Relaxed structures: Ti2V3C4

Hydrostatic pressure was applied to Ti2V3C4. The atoms and the lattice relaxed at each pressure.

Ti2V3C4 (C2/m), relaxed in SOGGA (VASP):
{"group": "C2/m", "cell": {"a": 9.709, "b": 2.93, "c": 7.202, "beta": 118.73}, "sites": [["C", "4i", 0.1025, 0.5, 0.9011], ["C", "4i", 0.2015, 0, 0.2973], ["Ti", "4i", 0.1027, 0.5, 0.3922], ["V", "2a", 0, 0, 0], ["V", "4i", 0.2112, 0, 0.8176]]}

Ti2V3C4 (C2/m), relaxed in r2SCAN+D3(BJ) (our DFT code):
{"group": "C2/m", "cell": {"a": 9.749, "b": 2.945, "c": 7.233, "beta": 118.77}, "sites": [["C", "4i", 0.103, 0.5, 0.9012], ["C", "4i", 0.2015, 0, 0.2979], ["Ti", "4i", 0.1027, 0.5, 0.3918], ["V", "2a", 0, 0, 0], ["V", "4i", 0.2114, 0, 0.8179]]}

Ti2V3C4 (C2/m), at 4 GPa, relaxed in r2SCAN (our DFT code):
{"group": "C2/m", "cell": {"a": 9.744, "b": 2.943, "c": 7.228, "beta": 118.76}, "sites": [["C", "4i", 0.1029, 0.5, 0.9012], ["C", "4i", 0.2015, 0, 0.2979], ["Ti", "4i", 0.1027, 0.5, 0.3919], ["V", "2a", 0, 0, 0], ["V", "4i", 0.2113, 0, 0.8178]]}

Ti2V3C4 (C2/m), at 4 GPa, relaxed in PBEsol (our DFT code):
{"group": "C2/m", "cell": {"a": 9.675, "b": 2.921, "c": 7.174, "beta": 118.69}, "sites": [["C", "4i", 0.1025, 0.5, 0.9009], ["C", "4i", 0.2013, 0, 0.2976], ["Ti", "4i", 0.1024, 0.5, 0.3928], ["V", "2a", 0, 0, 0], ["V", "4i", 0.211, 0, 0.8173]]}

Ti2V3C4 (C2/m), at 4 GPa, relaxed in r2SCAN+D3(BJ) (our DFT code):
{"group": "C2/m", "cell": {"a": 9.698, "b": 2.93, "c": 7.189, "beta": 118.71}, "sites": [["C", "4i", 0.1029, 0.5, 0.901], ["C", "4i", 0.2012, 0, 0.298], ["Ti", "4i", 0.1022, 0.5, 0.3929], ["V", "2a", 0, 0, 0], ["V", "4i", 0.2111, 0, 0.8172]]}

Ti2V3C4 (C2/m), at 4 GPa, relaxed in HSE06 (our DFT code):
{"group": "C2/m", "cell": {"a": 9.673, "b": 2.924, "c": 7.185, "beta": 118.9}, "sites": [["C", "4i", 0.1036, 0.5, 0.9019], ["C", "4i", 0.2018, 0, 0.2979], ["Ti", "4i", 0.1026, 0.5, 0.3915], ["V", "2a", 0, 0, 0], ["V", "4i", 0.2113, 0, 0.8184]]}

Ti2V3C4 (C2/m), at 4 GPa, relaxed in HISS (our DFT code):
{"group": "C2/m", "cell": {"a": 9.638, "b": 2.914, "c": 7.154, "beta": 119.02}, "sites": [["C", "4i", 0.1042, 0.5, 0.9023], ["C", "4i", 0.202, 0, 0.2983], ["Ti", "4i", 0.1026, 0.5, 0.3912], ["V", "2a", 0, 0, 0], ["V", "4i", 0.2116, 0, 0.819]]}

Ti2V3C4 (C2/m), at 8 GPa, relaxed in r2SCAN (our DFT code):
{"group": "C2/m", "cell": {"a": 9.695, "b": 2.929, "c": 7.187, "beta": 118.72}, "sites": [["C", "4i", 0.1029, 0.5, 0.9011], ["C", "4i", 0.2012, 0, 0.2981], ["Ti", "4i", 0.1022, 0.5, 0.3929], ["V", "2a", 0, 0, 0], ["V", "4i", 0.211, 0, 0.8172]]}

Ti2V3C4 (C2/m), at 8 GPa, relaxed in PBEsol (our DFT code):
{"group": "C2/m", "cell": {"a": 9.627, "b": 2.907, "c": 7.134, "beta": 118.65}, "sites": [["C", "4i", 0.1025, 0.5, 0.9008], ["C", "4i", 0.2011, 0, 0.2978], ["Ti", "4i", 0.102, 0.5, 0.3937], ["V", "2a", 0, 0, 0], ["V", "4i", 0.2107, 0, 0.8166]]}

Ti2V3C4 (C2/m), at 8 GPa, relaxed in r2SCAN+D3(BJ) (our DFT code):
{"group": "C2/m", "cell": {"a": 9.651, "b": 2.916, "c": 7.15, "beta": 118.68}, "sites": [["C", "4i", 0.1029, 0.5, 0.9009], ["C", "4i", 0.201, 0, 0.2982], ["Ti", "4i", 0.1019, 0.5, 0.3938], ["V", "2a", 0, 0, 0], ["V", "4i", 0.2107, 0, 0.8166]]}

Ti2V3C4 (C2/m), at 8 GPa, relaxed in HSE06 (our DFT code):
{"group": "C2/m", "cell": {"a": 9.625, "b": 2.91, "c": 7.145, "beta": 118.82}, "sites": [["C", "4i", 0.1035, 0.5, 0.9017], ["C", "4i", 0.2014, 0, 0.2981], ["Ti", "4i", 0.1021, 0.5, 0.3926], ["V", "2a", 0, 0, 0], ["V", "4i", 0.2111, 0, 0.8179]]}

Ti2V3C4 (C2/m), at 8 GPa, relaxed in HISS (our DFT code):
{"group": "C2/m", "cell": {"a": 9.595, "b": 2.901, "c": 7.118, "beta": 118.97}, "sites": [["C", "4i", 0.1041, 0.5, 0.9021], ["C", "4i", 0.2017, 0, 0.2984], ["Ti", "4i", 0.1022, 0.5, 0.3921], ["V", "2a", 0, 0, 0], ["V", "4i", 0.2113, 0, 0.8183]]}

Ti2V3C4 (C2/m), at 12 GPa, relaxed in r2SCAN (our DFT code):
{"group": "C2/m", "cell": {"a": 9.649, "b": 2.915, "c": 7.149, "beta": 118.68}, "sites": [["C", "4i", 0.1029, 0.5, 0.9009], ["C", "4i", 0.201, 0, 0.2982], ["Ti", "4i", 0.1018, 0.5, 0.3938], ["V", "2a", 0, 0, 0], ["V", "4i", 0.2107, 0, 0.8166]]}

Ti2V3C4 (C2/m), at 12 GPa, relaxed in PBEsol (our DFT code):
{"group": "C2/m", "cell": {"a": 9.583, "b": 2.893, "c": 7.097, "beta": 118.62}, "sites": [["C", "4i", 0.1025, 0.5, 0.9007], ["C", "4i", 0.2008, 0, 0.298], ["Ti", "4i", 0.1016, 0.5, 0.3945], ["V", "2a", 0, 0, 0], ["V", "4i", 0.2104, 0, 0.816]]}

Ti2V3C4 (C2/m), at 12 GPa, relaxed in SOGGA (VASP):
{"group": "C2/m", "cell": {"a": 9.569, "b": 2.888, "c": 7.085, "beta": 118.63}, "sites": [["C", "4i", 0.1024, 0.5, 0.9007], ["C", "4i", 0.2008, 0, 0.2979], ["Ti", "4i", 0.1014, 0.5, 0.3948], ["V", "2a", 0, 0, 0], ["V", "4i", 0.2102, 0, 0.8157]]}

Ti2V3C4 (C2/m), at 12 GPa, relaxed in r2SCAN+D3(BJ) (our DFT code):
{"group": "C2/m", "cell": {"a": 9.607, "b": 2.902, "c": 7.114, "beta": 118.65}, "sites": [["C", "4i", 0.1028, 0.5, 0.9008], ["C", "4i", 0.2008, 0, 0.2984], ["Ti", "4i", 0.1015, 0.5, 0.3946], ["V", "2a", 0, 0, 0], ["V", "4i", 0.2104, 0, 0.816]]}

Ti2V3C4 (C2/m), at 12 GPa, relaxed in HSE06 (our DFT code):
{"group": "C2/m", "cell": {"a": 9.581, "b": 2.897, "c": 7.108, "beta": 118.77}, "sites": [["C", "4i", 0.1034, 0.5, 0.9015], ["C", "4i", 0.2012, 0, 0.2982], ["Ti", "4i", 0.1017, 0.5, 0.3935], ["V", "2a", 0, 0, 0], ["V", "4i", 0.2109, 0, 0.8173]]}

Ti2V3C4 (C2/m), at 12 GPa, relaxed in HISS (our DFT code):
{"group": "C2/m", "cell": {"a": 9.555, "b": 2.889, "c": 7.083, "beta": 118.92}, "sites": [["C", "4i", 0.1039, 0.5, 0.902], ["C", "4i", 0.2015, 0, 0.2984], ["Ti", "4i", 0.1018, 0.5, 0.393], ["V", "2a", 0, 0, 0], ["V", "4i", 0.2111, 0, 0.8178]]}
